Relaxed structures: SrPt3Si2

The amount of Sb in SrPt3Si2 was varied, by putting it in place of one Si atom in cells of 54, 36 and 18 atoms. In each cell the atoms and the lattice relaxed.

SrPt3Si2 (P6/mmm), relaxed in r2SCAN (our DFT code):
{"group": "P6/mmm", "cell": {"a": 5.668, "c": 3.78}, "sites": [["Pt", "3g", 0, 0.5, 0.5], ["Si", "2c", "1/3", "2/3", 0], ["Sr", "1a", 0, 0, 0]]}

SrPt3Si2 (P6/mmm), relaxed in PBEsol (our DFT code):
{"group": "P6/mmm", "cell": {"a": 5.613, "c": 3.792}, "sites": [["Pt", "3g", 0, 0.5, 0.5], ["Si", "2c", "1/3", "2/3", 0], ["Sr", "1a", 0, 0, 0]]}

SrPt3Si2 (P6/mmm), relaxed in LDA (VASP):
{"group": "P6/mmm", "cell": {"a": 5.583, "c": 3.781}, "sites": [["Pt", "3g", 0, 0.5, 0.5], ["Si", "2c", "1/3", "2/3", 0], ["Sr", "1a", 0, 0, 0]]}

SrPt3Si2 (P6/mmm), relaxed in r2SCAN+SOC (our DFT code):
{"group": "P6/mmm", "cell": {"a": 5.663, "c": 3.778}, "sites": [["Pt", "3g", 0, 0.5, 0.5], ["Si", "2c", "1/3", "2/3", 0], ["Sr", "1a", 0, 0, 0]]}

SrPt3Si2 (P6/mmm), relaxed in HSE06 (our DFT code):
{"group": "P6/mmm", "cell": {"a": 5.675, "c": 3.755}, "sites": [["Pt", "3g", 0, 0.5, 0.5], ["Si", "2c", "1/3", "2/3", 0], ["Sr", "1a", 0, 0, 0]]}

SrPt3Si2 (P6/mmm), relaxed in AM05 (SIESTA):
{"group": "P6/mmm", "cell": {"a": 5.616, "c": 3.801}, "sites": [["Pt", "3g", 0, 0.5, 0.5], ["Si", "2c", "1/3", "2/3", 0], ["Sr", "1a", 0, 0, 0]]}

Sb substituting for Si in SrPt3Si2 (P6/mmm), 5.56% Sb, relaxed in r2SCAN (our DFT code):
{"group": "P-62m", "cell": {"a": 10.043, "c": 11.133}, "sites": [["Pt", "3g", 0, 0.8357, 0.5], ["Pt", "6i", 0, 0.821, 0.1836], ["Pt", "6k", 0.1687, 0.6692, 0.5], ["Pt", "12l", 0.1641, 0.6569, 0.1639], ["Sb", "1a", 0, 0, 0], ["Si", "2c", "1/3", "2/3", 0], ["Si", "2e", 0, 0, 0.3305], ["Si", "3f", 0, 0.6659, 0], ["Si", "4h", "1/3", "2/3", 0.332], ["Si", "6i", 0, 0.658, 0.3372], ["Sr", "3f", 0, 0.3347, 0], ["Sr", "6i", 0, 0.331, 0.3345]]}

Sb substituting for Si in SrPt3Si2 (P6/mmm), 5.56% Sb, relaxed in PBEsol (our DFT code):
{"group": "P-62m", "cell": {"a": 9.899, "c": 11.233}, "sites": [["Pt", "3g", 0, 0.835, 0.5], ["Pt", "6i", 0, 0.8235, 0.1832], ["Pt", "6k", 0.1686, 0.6696, 0.5], ["Pt", "12l", 0.1645, 0.6587, 0.1643], ["Sb", "1a", 0, 0, 0], ["Si", "2c", "1/3", "2/3", 0], ["Si", "2e", 0, 0, 0.3328], ["Si", "3f", 0, 0.6671, 0], ["Si", "4h", "1/3", "2/3", 0.332], ["Si", "6i", 0, 0.6584, 0.3364], ["Sr", "3f", 0, 0.3357, 0], ["Sr", "6i", 0, 0.3314, 0.3344]]}

Sb substituting for Si in SrPt3Si2 (P6/mmm), 5.56% Sb, relaxed in HSE06 (our DFT code):
{"group": "P-62m", "cell": {"a": 10.033, "c": 11.104}, "sites": [["Pt", "3g", 0, 0.1647, 0.5], ["Pt", "6i", 0, 0.1792, 0.1831], ["Pt", "6k", 0.1677, 0.5004, 0.5], ["Pt", "12l", 0.1639, 0.5077, 0.1639], ["Sb", "1a", 0, 0, 0], ["Si", "2c", "1/3", "2/3", 0], ["Si", "2e", 0, 0, 0.3306], ["Si", "3f", 0, 0.3345, 0], ["Si", "4h", "1/3", "2/3", 0.3319], ["Si", "6i", 0, 0.3421, 0.3368], ["Sr", "3f", 0, 0.6655, 0], ["Sr", "6i", 0, 0.6692, 0.3345]]}

Sb substituting for Si in SrPt3Si2 (P6/mmm), 8.33% Sb, relaxed in r2SCAN (our DFT code):
{"group": "R32", "cell": {"a": 9.984, "c": 22.622}, "sites": [["Pt", "18f", 0, 0.1738, 0.5924], ["Pt", "18f", 0.0045, 0.1673, 0.7554], ["Pt", "18f", 0.0067, 0.1687, 0.9168], ["Sb", "3b", 0, 0, 0.5], ["Si", "3a", 0, 0, 0], ["Si", "6c", 0, 0, 0.1651], ["Si", "6c", 0, 0, 0.3309], ["Si", "9d", 0, 0.3259, 0], ["Si", "9e", 0, 0.3305, 0.5], ["Sr", "9d", 0, 0.6643, 0], ["Sr", "9e", 0, 0.6635, 0.5]]}

Sb substituting for Si in SrPt3Si2 (P6/mmm), 8.33% Sb, relaxed in PBEsol (our DFT code):
{"group": "R32", "cell": {"a": 9.829, "c": 22.846}, "sites": [["Pt", "18f", 0.0001, 0.1721, 0.4079], ["Pt", "18f", 0.0035, 0.1674, 0.7548], ["Pt", "18f", 0.0049, 0.1683, 0.9169], ["Sb", "3b", 0, 0, 0.5], ["Si", "3a", 0, 0, 0], ["Si", "6c", 0, 0, 0.1651], ["Si", "6c", 0, 0, 0.3299], ["Si", "9d", 0, 0.3272, 0], ["Si", "9e", 0, 0.3299, 0.5], ["Sr", "9d", 0, 0.665, 0], ["Sr", "9e", 0, 0.6629, 0.5]]}

Sb substituting for Si in SrPt3Si2 (P6/mmm), 8.33% Sb, relaxed in HSE06 (our DFT code):
{"group": "R32", "cell": {"a": 9.972, "c": 22.563}, "sites": [["Pt", "18f", 0.0003, 0.1734, 0.5923], ["Pt", "18f", 0.0034, 0.167, 0.7561], ["Pt", "18f", 0.0053, 0.1681, 0.9172], ["Sb", "3b", 0, 0, 0.5], ["Si", "3a", 0, 0, 0], ["Si", "6c", 0, 0, 0.1646], ["Si", "6c", 0, 0, 0.3302], ["Si", "9d", 0, 0.3275, 0], ["Si", "9e", 0, 0.3292, 0.5], ["Sr", "9d", 0, 0.6647, 0], ["Sr", "9e", 0, 0.6625, 0.5]]}

Sb substituting for Si in SrPt3Si2 (P6/mmm), 16.7% Sb, relaxed in r2SCAN (our DFT code):
{"group": "R32", "cell": {"a": 10.09, "c": 11.34}, "sites": [["Pt", "9e", 0, 0.1621, 0.5], ["Pt", "18f", 0.0068, 0.1776, 0.1856], ["Sb", "3a", 0, 0, 0], ["Si", "6c", 0, 0, 0.3341], ["Si", "9d", 0, 0.3238, 0], ["Sr", "9d", 0, 0.6612, 0]]}

Sb substituting for Si in SrPt3Si2 (P6/mmm), 16.7% Sb, relaxed in PBEsol (our DFT code):
{"group": "R32", "cell": {"a": 9.918, "c": 11.466}, "sites": [["Pt", "9e", 0, 0.1638, 0.5], ["Pt", "18f", 0.0051, 0.175, 0.1843], ["Sb", "3a", 0, 0, 0], ["Si", "6c", 0, 0, 0.3359], ["Si", "9d", 0, 0.3247, 0], ["Sr", "9d", 0, 0.6611, 0]]}

Sb substituting for Si in SrPt3Si2 (P6/mmm), 16.7% Sb, relaxed in LDA (VASP):
{"group": "R32", "cell": {"a": 9.846, "c": 11.457}, "sites": [["Pt", "9e", 0, 0.164, 0.5], ["Pt", "18f", 0.0051, 0.1747, 0.1839], ["Sb", "3a", 0, 0, 0], ["Si", "6c", 0, 0, 0.3361], ["Si", "9d", 0, 0.325, 0], ["Sr", "9d", 0, 0.6611, 0]]}

Sb substituting for Si in SrPt3Si2 (P6/mmm), 16.7% Sb, relaxed in r2SCAN+SOC (our DFT code):
{"group": "R32", "cell": {"a": 10.05, "c": 11.375}, "sites": [["Pt", "9e", 0, 0.1624, 0.5], ["Pt", "18f", 0.0063, 0.1772, 0.1845], ["Sb", "3a", 0, 0, 0], ["Si", "6c", 0, 0, 0.3341], ["Si", "9d", 0, 0.3252, 0], ["Sr", "9d", 0, 0.6615, 0]]}

Sb substituting for Si in SrPt3Si2 (P6/mmm), 16.7% Sb, relaxed in HSE06 (our DFT code):
{"group": "R32", "cell": {"a": 10.084, "c": 11.292}, "sites": [["Pt", "9e", 0, 0.1626, 0.5], ["Pt", "18f", 0.0055, 0.1765, 0.1854], ["Sb", "3a", 0, 0, 0], ["Si", "6c", 0, 0, 0.3349], ["Si", "9d", 0, 0.3236, 0], ["Sr", "9d", 0, 0.6608, 0]]}

Sb substituting for Si in SrPt3Si2 (P6/mmm), 16.7% Sb, relaxed in AM05 (SIESTA):
{"group": "R32", "cell": {"a": 9.936, "c": 11.507}, "sites": [["Pt", "9d", 0, 0.1642, 0], ["Pt", "18f", 0.0043, 0.1749, 0.6864], ["Sb", "3b", 0, 0, 0.5], ["Si", "6c", 0, 0, 0.1631], ["Si", "9e", 0, 0.3214, 0.5], ["Sr", "9e", 0, 0.6598, 0.5]]}
